Pb3Hg2Se2Te3 (Immm)

The starting structure is that of PbTe (Fm-3m), with 2/5 of the Te replaced by Se and 2/5 of the Pb replaced by Hg in one ordered arrangement.

How was it computed?
VASP relaxed the cell in r2SCAN, with PBE PAW potentials (Se, Te, Hg, Pb_d), a 450 eV cutoff, Gaussian smearing of 0.1 eV. A copy was also relaxed with PBEsol (VASP) and the machine-learned potential MACE-MPA-0.

Computing times, on virtual CPUs of a shared AMD EPYC server
Method | k-points | One run
r2SCAN (VASP) | 7×7×7 | not given
r2SCAN (GPAW) | 7×7×7 | 43 min on 8 CPUs
PBEsol (VASP) | 7×7×7 | not given
OFR2 (VASP) | 7×7×7 | not given
MACE-MPA-0 | n/a | under 1 s on 1 CPU
One run is the wall time to compute the 10-atom cell from scratch, at fixed geometry with those k-points, plus any analysis of its bands, orbitals and charges, which differs between methods.

A machine-learned potential finds that this structure, once disturbed, distorts and gains at least 43 meV per atom. The density of states is a broadened average over interpolated bands, and can be 20% or more from the value at the Fermi level itself.

Where are the atoms?
data_Pb3Hg2Se2Te3
_symmetry_space_group_name_H-M 'Immm'
_symmetry_Int_Tables_number 71
_cell_length_a 4.322
_cell_length_b 6.465
_cell_length_c 21.753
_cell_angle_alpha 90
_cell_angle_beta 90
_cell_angle_gamma 90
loop_
_atom_site_label
_atom_site_fract_x
_atom_site_fract_y
_atom_site_fract_z
Se1 0 0 0.2909
Te1 0 0 0.1102
Te2 0 0 0.5
Hg1 0.5 0 0.2082
Pb1 0 0.5 0.1109
Pb2 0.5 0 0

What is known of its stability?
At 0 K, MACE-MPA-0 finds it unstable, with imaginary vibration at the zone centre (down to 64i cm⁻¹).

What does the calculation predict?
Property | r2SCAN | PBEsol | MACE-MPA-0
Formation energy (eV/atom) | −0.322 | −0.238 | −0.266
Volume per atom (Å³) | 30.39 | 29.15 | 30.94
Density of states at E_F (states/eV per atom) | 0.14 | 0.18 | n/a

It has no band gap in r2SCAN.